Relaxed structures: HfPo

Films of HfPo with (10-10) faces were cut to different thicknesses. Each has the bulk's composition, and bare surfaces. The in-plane lattice was held at the bulk's, and all atoms relaxed.

The (10-10) surface of HfPo (P63/mmc), 6.4 Å film, relaxed in r2SCAN:
8
Lattice="3.7592 0 0 0 8.2954 0 0 0 18.3414" pbc="T T F"
Po 0 2.074 6.419
Po 0 6.222 7.798
Hf 1.88 0.363 8.022
Hf 1.88 3.785 8.022
Hf 0 4.511 10.319
Hf 0 7.933 10.319
Po 1.88 2.074 10.544
Po 1.88 6.222 11.923

The (10-10) surface of HfPo (P63/mmc), 6.4 Å film, relaxed in PBEsol:
8
Lattice="3.7007 0 0 0 8.2965 0 0 0 18.3414" pbc="T T F"
Po 0 2.074 6.436
Po 0 6.222 7.836
Hf 1.85 0.362 8.026
Hf 1.85 3.786 8.026
Hf 0 4.51 10.315
Hf 0 7.934 10.315
Po 1.85 2.074 10.505
Po 1.85 6.222 11.905

The (10-10) surface of HfPo (P63/mmc), 9.6 Å film, relaxed in r2SCAN:
12
Lattice="3.7592 0 0 0 8.2954 0 0 0 21.5463" pbc="T T F"
Po 0 2.074 6.597
Po 0 6.222 7.579
Hf 1.88 0.209 8.114
Hf 1.88 3.938 8.114
Po 1.88 2.074 10.258
Hf 0 0 10.773
Hf 0 4.148 10.773
Po 1.88 6.222 11.288
Hf 1.88 4.357 13.433
Hf 1.88 8.086 13.433
Po 0 2.074 13.967
Po 0 6.222 14.95

The (10-10) surface of HfPo (P63/mmc), 9.6 Å film, relaxed in PBEsol:
12
Lattice="3.7007 0 0 0 8.2965 0 0 0 21.5463" pbc="T T F"
Po 0 2.074 6.53
Hf 1.85 0.242 8.038
Hf 1.85 3.907 8.038
Po 0 6.222 8.033
Po 1.85 2.074 10.135
Hf 0 0 10.773
Hf 0 4.148 10.773
Po 1.85 6.222 11.411
Po 0 2.074 13.514
Hf 1.85 4.39 13.508
Hf 1.85 8.055 13.508
Po 0 6.222 15.016

The (10-10) surface of HfPo (P63/mmc), 12.8 Å film, relaxed in r2SCAN:
16
Lattice="3.7592 0 0 0 8.2954 0 0 0 24.7511" pbc="T T F"
Po 0 2.074 5.694
Po 0 6.222 7.092
Hf 1.88 0.359 7.297
Hf 1.88 3.789 7.297
Hf 0 4.501 9.608
Hf 0 7.942 9.608
Po 1.88 2.074 9.783
Po 1.88 6.222 11.205
Po 0 2.074 13.547
Po 0 6.222 14.968
Hf 1.88 0.353 15.143
Hf 1.88 3.794 15.143
Hf 0 4.506 17.454
Hf 0 7.937 17.454
Po 1.88 2.074 17.659
Po 1.88 6.222 19.057

The (10-10) surface of HfPo (P63/mmc), 12.8 Å film, relaxed in PBEsol:
16
Lattice="3.7007 0 0 0 8.2965 0 0 0 24.7511" pbc="T T F"
Po 0 2.074 5.953
Po 0 6.222 7.381
Hf 1.85 0.343 7.529
Hf 1.85 3.805 7.529
Po 1.85 2.074 9.931
Hf 0 4.492 9.855
Hf 0 7.953 9.855
Po 1.85 6.222 11.435
Po 0 2.074 13.316
Po 0 6.222 14.821
Hf 1.85 0.344 14.896
Hf 1.85 3.804 14.896
Hf 0 4.492 17.222
Hf 0 7.953 17.222
Po 1.85 2.074 17.37
Po 1.85 6.222 18.798
